Relaxed structures: Sc2InAl2N5

One point defect at a time was put into Sc2InAl2N5: Al vacancy (site 1 of 2); In vacancy; Al-on-In antisite. The perfect cell has 40 atoms. Its lattice was held, and the atoms relaxed.

A neutral Al vacancy (site 1 of 2) in Sc2InAl2N5 (R3m), 40-atom cell, spin-polarized, relaxed in PBEsol:
{"group": "R3m", "cell": {"a": 6.155, "c": 37.699}, "sites": [["Al", "3a", 0, 0, 0.4031], ["Al", "9b", 0.0006, 0.5003, 0.7983], ["Al", "9b", 0.0129, 0.5065, 0.4067], ["In", "3a", 0, 0, 0.0043], ["In", "9b", 0.1668, 0.3336, 0.3364], ["N", "3a", 0, 0, 0.1008], ["N", "3a", 0, 0, 0.2989], ["N", "3a", 0, 0, 0.4945], ["N", "3a", 0, 0, 0.7085], ["N", "3a", 0, 0, 0.8968], ["N", "9b", 0.0189, 0.5094, 0.0996], ["N", "9b", 0.1668, 0.3336, 0.6325], ["N", "9b", 0.1669, 0.3339, 0.041], ["N", "9b", 0.1674, 0.3349, 0.231], ["N", "9b", 0.1768, 0.3536, 0.8292], ["Sc", "3a", 0, 0, 0.1975], ["Sc", "3a", 0, 0, 0.5978], ["Sc", "9b", 0.0014, 0.5007, 0.5984], ["Sc", "9b", 0.1697, 0.3394, 0.5267]]}

A neutral In vacancy in Sc2InAl2N5 (R3m), 40-atom cell, spin-polarized, relaxed in PBEsol:
{"group": "R3m", "cell": {"a": 6.155, "c": 37.699}, "sites": [["Al", "3a", 0, 0, 0.4042], ["Al", "3a", 0, 0, 0.7969], ["Al", "9b", 0.0014, 0.5007, 0.7981], ["Al", "9b", 0.1729, 0.3459, 0.7345], ["In", "9b", 0, 0.5, 0.0028], ["N", "3a", 0, 0, 0.1012], ["N", "3a", 0, 0, 0.2993], ["N", "3a", 0, 0, 0.4949], ["N", "3a", 0, 0, 0.7086], ["N", "3a", 0, 0, 0.8972], ["N", "9b", 0.0009, 0.5004, 0.8967], ["N", "9b", 0.0084, 0.5042, 0.2977], ["N", "9b", 0.1667, 0.3334, 0.4355], ["N", "9b", 0.1672, 0.3344, 0.828], ["N", "9b", 0.1721, 0.3442, 0.0431], ["Sc", "3a", 0, 0, 0.1968], ["Sc", "3a", 0, 0, 0.5979], ["Sc", "9b", 0.0055, 0.5028, 0.6009], ["Sc", "9b", 0.1672, 0.3344, 0.5295]]}

A neutral Al-on-In antisite in Sc2InAl2N5 (R3m), 40-atom cell, relaxed in PBEsol:
{"group": "R3m", "cell": {"a": 6.155, "c": 37.699}, "sites": [["Al", "3a", 0, 0, 0.0019], ["Al", "3a", 0, 0, 0.4036], ["Al", "3a", 0, 0, 0.7977], ["Al", "9b", 0, 0.5, 0.7981], ["Al", "9b", 0.1687, 0.3373, 0.7356], ["In", "9b", 0.0004, 0.5002, 0.003], ["N", "3a", 0, 0, 0.1008], ["N", "3a", 0, 0, 0.2988], ["N", "3a", 0, 0, 0.495], ["N", "3a", 0, 0, 0.7081], ["N", "3a", 0, 0, 0.8975], ["N", "9b", 0.0033, 0.5016, 0.1004], ["N", "9b", 0.0164, 0.5082, 0.7055], ["N", "9b", 0.1668, 0.3337, 0.8282], ["N", "9b", 0.168, 0.3361, 0.2317], ["N", "9b", 0.1753, 0.3506, 0.6349], ["Sc", "3a", 0, 0, 0.1962], ["Sc", "3a", 0, 0, 0.6], ["Sc", "9b", 0.0009, 0.5005, 0.5997], ["Sc", "9b", 0.1667, 0.3334, 0.5297]]}
